Relaxed structures: Sn3GeO8

One point defect at a time was put into Sn3GeO8: O vacancy (site 8 of 8); Sn vacancy (site 1 of 6); Sn vacancy (site 6 of 6). The perfect cell has 24 atoms. Its lattice was held, and the atoms relaxed.

A neutral O vacancy (site 8 of 8) in Sn3GeO8 (Pmm2), 24-atom cell, relaxed in PBE (VASP):
23
Lattice="0 -6.3246 0 0.0115 0 6.7169 -6.733 0 0.0116" pbc="T T T"
O -1.28 -3.057 0.048
Ge -0.019 -1.572 0.023
Sn -0.019 -4.764 0.064
O -5.492 -3.057 0.055
Sn -3.386 -3.049 0.064
O -5.426 -0.094 0.087
O -1.345 -0.094 0.08
O -3.384 -4.895 1.211
O -0.016 -1.608 2.011
O -0.016 -4.753 2.103
Sn -3.381 -1.64 2.733
O -4.679 -0.082 3.337
O -2.081 -0.082 3.332
Sn -3.38 -4.809 3.355
O -4.676 -3.193 3.393
O -2.084 -3.193 3.389
Sn -0.013 -3.165 3.424
Sn -0.014 -0.045 3.39
O -0.011 -4.78 4.724
O -0.011 -1.587 4.789
O -3.376 -4.743 5.453
O -3.376 -1.392 5.597
Ge -3.375 -6.201 6.551

A neutral Sn vacancy (site 1 of 6) in Sn3GeO8 (Pmm2), 24-atom cell, spin-polarized, relaxed in PBE (VASP):
23
Lattice="0 -6.3246 0 0.0115 0 6.7169 -6.733 0 0.0116" pbc="T T T"
Sn -3.411 -3.137 0.04
Ge -3.405 -0.015 0.035
O -1.312 -3.058 0.097
Ge -0.03 -1.59 0.15
O -5.428 -0.057 0.058
O -3.368 -4.865 1.268
O -3.4 -1.459 1.289
O -6.473 -4.96 1.847
O 0.002 -1.548 1.97
O -2.07 -0.009 3.338
Sn -3.42 -4.792 3.395
O -4.652 -3.179 3.372
O -2.137 -3.205 3.423
Sn -3.367 -1.589 3.393
Sn -0.025 -0.033 3.352
O -4.713 -0.057 3.458
O -0.053 -4.723 4.553
O -0.227 -1.346 5.014
O -3.402 -4.856 5.52
O -3.403 -1.455 5.5
Sn -0.038 -4.692 6.544
O -5.493 -3.025 6.668
O -1.364 -0.071 6.707

A neutral Sn vacancy (site 6 of 6) in Sn3GeO8 (Pmm2), 24-atom cell, spin-polarized, relaxed in PBE (VASP):
23
Lattice="0 -6.3246 0 0.0115 0 6.7169 -6.733 0 0.0116" pbc="T T T"
Sn -3.387 -3.117 0.05
O -5.44 -0.071 0.015
O -1.318 -0.083 0.006
O -3.444 -4.846 1.242
O -3.368 -1.38 1.207
O -0.09 -4.74 2.045
O -6.689 -1.576 1.968
O -1.851 -3.416 3.089
Sn -0.249 -0.064 3.342
Sn -3.395 -4.82 3.37
O -4.532 -3.173 3.362
Sn -6.519 -3.128 3.382
O -2.237 -0.139 3.353
O -4.931 -6.202 3.602
O -6.703 -4.776 4.675
O -0.075 -1.605 4.754
O -3.322 -4.803 5.497
O -3.361 -1.4 5.538
Ge -3.409 -6.268 6.712
Sn -0.015 -4.748 6.711
O -5.479 -3.053 6.716
O -1.278 -3.056 6.705
Ge -0.017 -1.563 6.713
